Relaxed structures: Sb2SeTe2

In Sb2SeTe2, every Sb atom was replaced by Sc or Bi. Each began in the structure of Sb2SeTe2, and the atoms and the lattice relaxed within its symmetry.

Bi2SeTe2 (R-3m), relaxed in PBE+D3(BJ) (VASP):
{"group": "R-3m", "cell": {"a": 4.299, "c": 29.719}, "sites": [["Bi", "6c", 0, 0, 0.105], ["Se", "3b", 0, 0, 0.5], ["Te", "6c", 0, 0, 0.288]]}
